Monoclinic Ir2PdNiSiGe3 from first principles

Ir2PdNiSiGe3 was derived from Pt2PdNiSi4 (Pm; itself made from NiSi by substitution) by replacing Pt by Ir, then replacing 75% of the Si by Ge in an ordered pattern.

VASP relaxed the cell in PBEsol, with PBE PAW potentials (Si, Ni, Ge_d, Pd, Ir), a 500 eV cutoff, Gaussian smearing of 0.1 eV. A copy was also relaxed with the machine-learned potential MACE-MPA-0.

Computing times, on virtual CPUs of a shared server
Method | k-points | One run
PBEsol (VASP) | 7×11×6 | 2.5 min on 4 CPUs
MACE-MPA-0 | n/a | under 1 s on 1 CPU
One run is the wall time to compute the 8-atom cell from scratch, at fixed geometry with those k-points, plus any analysis of its bands, orbitals and charges, which differs between methods.

The density of states is a broadened average over interpolated bands, and can be 20% or more from the value at the Fermi level itself. The properties listed below are for a state with no moment on Ni.

Monoclinic, Pm (No. 6), with a = 5.454 Å, b = 3.537 Å, c = 6.092 Å, β = 90.4°
Si 1b (0.813, 1/2, 0.587)
Ge 1a (0.173, 0, 0.412), 1b (0.310, 1/2, 0.921), 1a (0.698, 0, 0.084)
Ni 1b (0.996, 1/2, 0.196)
Pd 1b (0.502, 1/2, 0.310)
Ir 1a (0.506, 0, 0.694), 1a (0.002, 0, 0.795)

Property | Method and value
Formation energy (eV/atom) | PBEsol gives −0.476, MACE-MPA-0 gives −0.410
Volume per atom (Å³) | PBEsol gives 14.69, MACE-MPA-0 gives 15.12
Bulk modulus (GPa) | MACE-MPA-0 gives 152
Density of states within 0.4 eV of E_F (states/eV per atom) | PBEsol gives 0.27

It has no band gap in PBEsol.

At 0 K, MACE-MPA-0 finds a vibration that is very soft or unstable. Its PBEsol energy of mixing from Ir2PdNiSi4 and Ir2PdNiGe4 in the Pm structure is −7 meV/atom.